Relaxed structures: NbN

The crystal structure of NbN at 1.5 GPa was changed from P63/mmc to WC type, rocksalt, zinc blende or NiAs type. The composition was held, and the atoms and the lattice relaxed at 1.5 GPa within each structure's symmetry.

NbN (P63/mmc), at 1.5 GPa, started as P63/mmc, relaxed in vdW-DF2 (VASP):
{"group": "P6_3/mmc", "cell": {"a": 3.046, "c": 11.498}, "sites": [["N", "2a", 0, 0, 0], ["N", "2c", "1/3", "2/3", 0.25], ["Nb", "4f", "1/3", "2/3", 0.6227]]}

NbN (P-6m2), at 1.5 GPa, relaxed in r2SCAN (VASP):
{"group": "P-6m2", "cell": {"a": 2.948, "c": 2.873}, "sites": [["N", "1d", "1/3", "2/3", 0.5], ["Nb", "1a", 0, 0, 0]]}

NbN (P-6m2), at 1.5 GPa, relaxed in vdW-DF2 (VASP):
{"group": "P-6m2", "cell": {"a": 3.014, "c": 2.938}, "sites": [["N", "1d", "1/3", "2/3", 0.5], ["Nb", "1a", 0, 0, 0]]}

NbN (Fm-3m), at 1.5 GPa, relaxed in r2SCAN (VASP):
{"group": "Fm-3m", "cell": {"a": 4.404}, "sites": [["N", "4b", 0, 0, 0.5], ["Nb", "4a", 0, 0, 0]]}

NbN (Fm-3m), at 1.5 GPa, relaxed in vdW-DF2 (VASP):
{"group": "Fm-3m", "cell": {"a": 4.51}, "sites": [["N", "4b", 0, 0, 0.5], ["Nb", "4a", 0, 0, 0]]}

NbN (F-43m), at 1.5 GPa, relaxed in r2SCAN (VASP):
{"group": "F-43m", "cell": {"a": 4.74}, "sites": [["N", "4d", 0.25, 0.25, 0.75], ["Nb", "4a", 0, 0, 0]]}

NbN (F-43m), at 1.5 GPa, relaxed in PBEsol (VASP):
{"group": "F-43m", "cell": {"a": 4.71}, "sites": [["N", "4d", 0.25, 0.25, 0.75], ["Nb", "4a", 0, 0, 0]]}

NbN (F-43m), at 1.5 GPa, relaxed in vdW-DF2 (VASP):
{"group": "F-43m", "cell": {"a": 4.846}, "sites": [["N", "4d", 0.25, 0.25, 0.75], ["Nb", "4a", 0, 0, 0]]}

NbN (P63/mmc), at 1.5 GPa, started as NiAs type, relaxed in r2SCAN (VASP):
{"group": "P6_3/mmc", "cell": {"a": 2.92, "c": 5.845}, "sites": [["N", "2c", "1/3", "2/3", 0.25], ["Nb", "2a", 0, 0, 0]]}

NbN (P63/mmc), at 1.5 GPa, started as NiAs type, relaxed in PBEsol (VASP):
{"group": "P6_3/mmc", "cell": {"a": 2.899, "c": 5.808}, "sites": [["N", "2c", "1/3", "2/3", 0.25], ["Nb", "2a", 0, 0, 0]]}

NbN (P63/mmc), at 1.5 GPa, started as NiAs type, relaxed in vdW-DF2 (VASP):
{"group": "P6_3/mmc", "cell": {"a": 2.992, "c": 5.965}, "sites": [["N", "2c", "1/3", "2/3", 0.25], ["Nb", "2a", 0, 0, 0]]}
